Relaxed structures: MoN

A uniaxial stress strained MoN along [1-100]. Positive strain is tensile. The atoms and the rest of the lattice relaxed, so that the only stress is the imposed one.

MoN (P63/mmc), -0.75% uniaxial strain along [1-100], relaxed in PBEsol (GPAW):
{"group": "Cmcm", "cell": {"a": 2.834, "b": 4.862, "c": 5.645}, "sites": [["Mo", "4a", 0, 0, 0], ["N", "4c", 0, 0.3345, 0.25]]}

MoN (P63/mmc), +0.75% uniaxial strain along [1-100], relaxed in PBEsol (GPAW):
{"group": "Cmcm", "cell": {"a": 2.823, "b": 4.935, "c": 5.626}, "sites": [["Mo", "4a", 0, 0, 0], ["N", "4c", 0, 0.3322, 0.75]]}

MoN (P63/mmc), +1.5% uniaxial strain along [1-100], relaxed in PBEsol (GPAW):
{"group": "Cmcm", "cell": {"a": 2.817, "b": 4.972, "c": 5.617}, "sites": [["Mo", "4a", 0, 0, 0], ["N", "4c", 0, 0.331, 0.75]]}

MoN (P63/mmc), +1.5% uniaxial strain along [1-100], other dimensions held, relaxed in PBEsol (GPAW):
{"group": "Cmcm", "cell": {"a": 2.828, "b": 4.972, "c": 5.636}, "sites": [["Mo", "4a", 0, 0, 0], ["N", "4c", 0, 0.3315, 0.75]]}
